Relaxed structures: SrCuOS

A uniaxial stress strained SrCuOS along [100]. Positive strain is tensile. Indices refer to the conventional cell of the ordered crystal (Pm). The atoms and the rest of the lattice relaxed, so that the only stress is the imposed one.

SrCuOS (Pm), -1% uniaxial strain along [100], relaxed in LDA:
{"group": "Pm", "cell": {"a": 6.312, "b": 3.377, "c": 6.441, "beta": 103.84}, "sites": [["Cu", "1b", 0.0773, 0.5, 0.0549], ["Cu", "1b", 0.5004, 0.5, 0.4676], ["O", "1a", 0.6267, 0, 0.6192], ["O", "1b", 0.2058, 0.5, 0.8235], ["S", "1a", 0.2914, 0, 0.3003], ["S", "1b", 0.8154, 0.5, 0.2129], ["Sr", "1a", 0.4955, 0, 0.9325], ["Sr", "1a", 0.9875, 0, 0.589]]}

SrCuOS (Pm), -2% uniaxial strain along [100], relaxed in LDA:
{"group": "Pm", "cell": {"a": 6.248, "b": 3.384, "c": 6.473, "beta": 103.72}, "sites": [["Cu", "1b", 0.0768, 0.5, 0.0549], ["Cu", "1b", 0.5001, 0.5, 0.4661], ["O", "1a", 0.6249, 0, 0.6186], ["O", "1b", 0.2058, 0.5, 0.8241], ["S", "1a", 0.2906, 0, 0.2981], ["S", "1b", 0.8148, 0.5, 0.2159], ["Sr", "1a", 0.4977, 0, 0.9331], ["Sr", "1a", 0.9892, 0, 0.5892]]}

SrCuOS (Pm), -3% uniaxial strain along [100], relaxed in LDA:
{"group": "Pm", "cell": {"a": 6.185, "b": 3.394, "c": 6.502, "beta": 103.62}, "sites": [["Cu", "1b", 0.0767, 0.5, 0.055], ["Cu", "1b", 0.4996, 0.5, 0.4644], ["O", "1a", 0.6228, 0, 0.6178], ["O", "1b", 0.2061, 0.5, 0.8245], ["S", "1a", 0.2894, 0, 0.296], ["S", "1b", 0.8145, 0.5, 0.2188], ["Sr", "1a", 0.5, 0, 0.9339], ["Sr", "1a", 0.9908, 0, 0.5896]]}

SrCuOS (Pm), -3% uniaxial strain along [100], other dimensions held, relaxed in LDA:
{"group": "Pm", "cell": {"a": 6.185, "b": 3.37, "c": 6.397, "beta": 103.57}, "sites": [["Cu", "1b", 0.0755, 0.5, 0.0559], ["Cu", "1b", 0.5013, 0.5, 0.4626], ["O", "1a", 0.6248, 0, 0.6171], ["O", "1b", 0.2077, 0.5, 0.824], ["S", "1a", 0.2877, 0, 0.2962], ["S", "1b", 0.8121, 0.5, 0.2194], ["Sr", "1a", 0.4997, 0, 0.9338], ["Sr", "1a", 0.9912, 0, 0.5911]]}
